Relaxed structures: C6H4S4

Hydrostatic pressure was applied to C6H4S4. The atoms and the lattice relaxed at each pressure.

C6H4S4 (P-1), relaxed in HSE06+D3 (VASP):
{"group": "P-1", "cell": {"a": 8.057, "b": 8.406, "c": 12.84, "alpha": 100.6, "beta": 99.39, "gamma": 95.12}, "sites": [["C", "2i", 0.0012, 0.5594, 0.9712], ["C", "2i", 0.0453, 0.2722, 0.1764], ["C", "2i", 0.0531, 0.8287, 0.9076], ["C", "2i", 0.062, 0.9677, 0.4769], ["C", "2i", 0.1767, 0.4543, 0.615], ["C", "2i", 0.2552, 0.8663, 0.345], ["C", "2i", 0.2863, 0.5576, 0.6921], ["C", "2i", 0.335, 0.8499, 0.441], ["C", "2i", 0.3629, 0.3167, 0.9239], ["C", "2i", 0.3757, 0.2234, 0.8305], ["C", "2i", 0.4429, 0.5005, 0.5331], ["C", "2i", 0.4709, 0.0572, 0.9736], ["H", "2i", 0.0498, 0.41, 0.6222], ["H", "2i", 0.0892, 0.2396, 0.253], ["H", "2i", 0.0991, 0.9539, 0.9085], ["H", "2i", 0.2601, 0.6106, 0.7702], ["H", "2i", 0.3033, 0.838, 0.2708], ["H", "2i", 0.3203, 0.4361, 0.9328], ["H", "2i", 0.3441, 0.2564, 0.7528], ["H", "2i", 0.4569, 0.8058, 0.4558], ["S", "2i", 0.0606, 0.9396, 0.3383], ["S", "2i", 0.1059, 0.4683, 0.1619], ["S", "2i", 0.1105, 0.7542, 0.0235], ["S", "2i", 0.2367, 0.9032, 0.5503], ["S", "2i", 0.2425, 0.3867, 0.4946], ["S", "2i", 0.4144, 0.2398, 0.0396], ["S", "2i", 0.443, 0.0341, 0.8336], ["S", "2i", 0.4838, 0.6139, 0.6648]]}

C6H4S4 (P-1), at 1.5 GPa, relaxed in HSE06+D3 (VASP):
{"group": "P-1", "cell": {"a": 7.609, "b": 8.215, "c": 12.424, "alpha": 100.98, "beta": 99.96, "gamma": 95.86}, "sites": [["C", "2i", 0.0012, 0.439, 0.0292], ["C", "2i", 0.0484, 0.8372, 0.9071], ["C", "2i", 0.0559, 0.2685, 0.1806], ["C", "2i", 0.0635, 0.965, 0.4758], ["C", "2i", 0.1625, 0.453, 0.6206], ["C", "2i", 0.2649, 0.8612, 0.3404], ["C", "2i", 0.2802, 0.5631, 0.6993], ["C", "2i", 0.3463, 0.8389, 0.4392], ["C", "2i", 0.3659, 0.3202, 0.9146], ["C", "2i", 0.3759, 0.2189, 0.8192], ["C", "2i", 0.4406, 0.5011, 0.5345], ["C", "2i", 0.47, 0.0568, 0.9714], ["H", "2i", 0.0287, 0.4067, 0.6291], ["H", "2i", 0.0957, 0.9662, 0.9084], ["H", "2i", 0.1023, 0.236, 0.2599], ["H", "2i", 0.2548, 0.6203, 0.7798], ["H", "2i", 0.3161, 0.8345, 0.2642], ["H", "2i", 0.3262, 0.4437, 0.9213], ["H", "2i", 0.3443, 0.249, 0.7378], ["H", "2i", 0.4735, 0.7917, 0.4544], ["S", "2i", 0.063, 0.9406, 0.3332], ["S", "2i", 0.1109, 0.763, 0.027], ["S", "2i", 0.1187, 0.4699, 0.1666], ["S", "2i", 0.2288, 0.3804, 0.4962], ["S", "2i", 0.241, 0.8896, 0.5511], ["S", "2i", 0.4152, 0.2469, 0.0362], ["S", "2i", 0.4365, 0.0235, 0.8262], ["S", "2i", 0.4877, 0.6223, 0.6697]]}

C6H4S4 (P-1), at 3 GPa, relaxed in HSE06+D3 (VASP):
{"group": "P-1", "cell": {"a": 7.368, "b": 8.106, "c": 12.156, "alpha": 101.03, "beta": 100.09, "gamma": 96.46}, "sites": [["C", "2i", 0.0027, 0.4375, 0.0292], ["C", "2i", 0.0465, 0.8433, 0.9077], ["C", "2i", 0.062, 0.2642, 0.1822], ["C", "2i", 0.0643, 0.9631, 0.4754], ["C", "2i", 0.152, 0.4517, 0.6229], ["C", "2i", 0.2697, 0.8551, 0.3382], ["C", "2i", 0.2739, 0.5654, 0.7029], ["C", "2i", 0.3529, 0.833, 0.4393], ["C", "2i", 0.3669, 0.323, 0.9108], ["C", "2i", 0.3756, 0.2184, 0.8137], ["C", "2i", 0.4384, 0.5012, 0.535], ["C", "2i", 0.469, 0.0567, 0.9703], ["H", "2i", 0.0138, 0.404, 0.6318], ["H", "2i", 0.0951, 0.9745, 0.9094], ["H", "2i", 0.1099, 0.2305, 0.2629], ["H", "2i", 0.2476, 0.6245, 0.7847], ["H", "2i", 0.3224, 0.8266, 0.2606], ["H", "2i", 0.3281, 0.4483, 0.9168], ["H", "2i", 0.3442, 0.2479, 0.7302], ["H", "2i", 0.484, 0.786, 0.4553], ["S", "2i", 0.064, 0.9376, 0.3299], ["S", "2i", 0.1116, 0.7679, 0.0299], ["S", "2i", 0.1276, 0.469, 0.1686], ["S", "2i", 0.2199, 0.3767, 0.4962], ["S", "2i", 0.2435, 0.8842, 0.5528], ["S", "2i", 0.4145, 0.2499, 0.0356], ["S", "2i", 0.4325, 0.0195, 0.822], ["S", "2i", 0.4879, 0.6268, 0.6724]]}

C6H4S4 (P-1), at 3 GPa, relaxed in rVV10 (our DFT code):
{"group": "P-1", "cell": {"a": 7.317, "b": 8.137, "c": 12.125, "alpha": 100.87, "beta": 99.91, "gamma": 96.96}, "sites": [["C", "2i", 0.0034, 0.4371, 0.0294], ["C", "2i", 0.0445, 0.8471, 0.9068], ["C", "2i", 0.0641, 0.962, 0.4747], ["C", "2i", 0.0666, 0.2615, 0.1838], ["C", "2i", 0.1441, 0.4502, 0.6245], ["C", "2i", 0.2683, 0.5652, 0.7052], ["C", "2i", 0.2701, 0.8496, 0.3346], ["C", "2i", 0.3555, 0.8283, 0.4367], ["C", "2i", 0.3672, 0.3252, 0.909], ["C", "2i", 0.3743, 0.2195, 0.8109], ["C", "2i", 0.4369, 0.5014, 0.535], ["C", "2i", 0.4685, 0.0566, 0.97], ["H", "2i", 0.0039, 0.4015, 0.6335], ["H", "2i", 0.0935, 0.979, 0.9085], ["H", "2i", 0.1162, 0.2275, 0.2648], ["H", "2i", 0.2423, 0.6249, 0.7877], ["H", "2i", 0.3217, 0.8198, 0.2558], ["H", "2i", 0.3294, 0.4512, 0.9153], ["H", "2i", 0.3423, 0.2483, 0.7265], ["H", "2i", 0.4882, 0.7818, 0.4525], ["S", "2i", 0.0615, 0.9343, 0.3261], ["S", "2i", 0.1129, 0.7718, 0.031], ["S", "2i", 0.134, 0.469, 0.1706], ["S", "2i", 0.2127, 0.3741, 0.4955], ["S", "2i", 0.2459, 0.881, 0.5532], ["S", "2i", 0.4152, 0.2525, 0.0364], ["S", "2i", 0.4281, 0.0172, 0.8189], ["S", "2i", 0.4875, 0.629, 0.6743]]}

C6H4S4 (P-1), at 3 GPa, relaxed in r2SCAN+D3(BJ) (our DFT code):
{"group": "P-1", "cell": {"a": 7.299, "b": 8.079, "c": 12.099, "alpha": 100.93, "beta": 99.78, "gamma": 97.06}, "sites": [["C", "2i", 0.0026, 0.4371, 0.0293], ["C", "2i", 0.0462, 0.8467, 0.9072], ["C", "2i", 0.0637, 0.2625, 0.1832], ["C", "2i", 0.0641, 0.9618, 0.475], ["C", "2i", 0.146, 0.4508, 0.6242], ["C", "2i", 0.2703, 0.5652, 0.7048], ["C", "2i", 0.2709, 0.8508, 0.3364], ["C", "2i", 0.3545, 0.829, 0.4383], ["C", "2i", 0.3663, 0.3239, 0.9093], ["C", "2i", 0.3752, 0.2183, 0.8118], ["C", "2i", 0.4373, 0.5016, 0.5351], ["C", "2i", 0.4682, 0.0564, 0.97], ["H", "2i", 0.006, 0.4026, 0.633], ["H", "2i", 0.0948, 0.9788, 0.9089], ["H", "2i", 0.1125, 0.229, 0.2639], ["H", "2i", 0.2445, 0.6248, 0.787], ["H", "2i", 0.3232, 0.821, 0.2583], ["H", "2i", 0.3278, 0.4496, 0.9153], ["H", "2i", 0.3441, 0.2471, 0.7277], ["H", "2i", 0.4864, 0.7822, 0.4543], ["S", "2i", 0.0633, 0.9344, 0.3278], ["S", "2i", 0.1132, 0.7712, 0.0303], ["S", "2i", 0.1299, 0.4696, 0.1698], ["S", "2i", 0.2142, 0.3757, 0.4959], ["S", "2i", 0.2438, 0.8812, 0.5532], ["S", "2i", 0.413, 0.2509, 0.0355], ["S", "2i", 0.4298, 0.0171, 0.8202], ["S", "2i", 0.4881, 0.628, 0.6737]]}

C6H4S4 (P-1), at 4.5 GPa, relaxed in HSE06+D3 (VASP):
{"group": "P-1", "cell": {"a": 7.191, "b": 8.043, "c": 11.969, "alpha": 101.04, "beta": 100.12, "gamma": 96.93}, "sites": [["C", "2i", 0.0039, 0.4366, 0.0291], ["C", "2i", 0.0454, 0.8469, 0.9086], ["C", "2i", 0.0652, 0.9621, 0.475], ["C", "2i", 0.0661, 0.2618, 0.1831], ["C", "2i", 0.1438, 0.4503, 0.6243], ["C", "2i", 0.269, 0.5665, 0.7053], ["C", "2i", 0.2734, 0.8506, 0.3366], ["C", "2i", 0.3576, 0.8282, 0.4394], ["C", "2i", 0.3674, 0.3238, 0.908], ["C", "2i", 0.3744, 0.217, 0.8098], ["C", "2i", 0.4368, 0.5017, 0.5353], ["C", "2i", 0.4688, 0.0568, 0.9695], ["H", "2i", 0.0023, 0.4017, 0.6336], ["H", "2i", 0.0953, 0.9794, 0.9104], ["H", "2i", 0.1145, 0.2273, 0.2647], ["H", "2i", 0.2425, 0.6267, 0.7881], ["H", "2i", 0.3268, 0.8204, 0.2579], ["H", "2i", 0.3287, 0.4501, 0.9135], ["H", "2i", 0.3421, 0.2457, 0.7248], ["H", "2i", 0.4913, 0.7808, 0.4558], ["S", "2i", 0.0652, 0.9362, 0.3277], ["S", "2i", 0.1117, 0.771, 0.0323], ["S", "2i", 0.1344, 0.4682, 0.1698], ["S", "2i", 0.2131, 0.3746, 0.4959], ["S", "2i", 0.2446, 0.8798, 0.554], ["S", "2i", 0.4161, 0.252, 0.0351], ["S", "2i", 0.4289, 0.0162, 0.8191], ["S", "2i", 0.4876, 0.63, 0.6739]]}
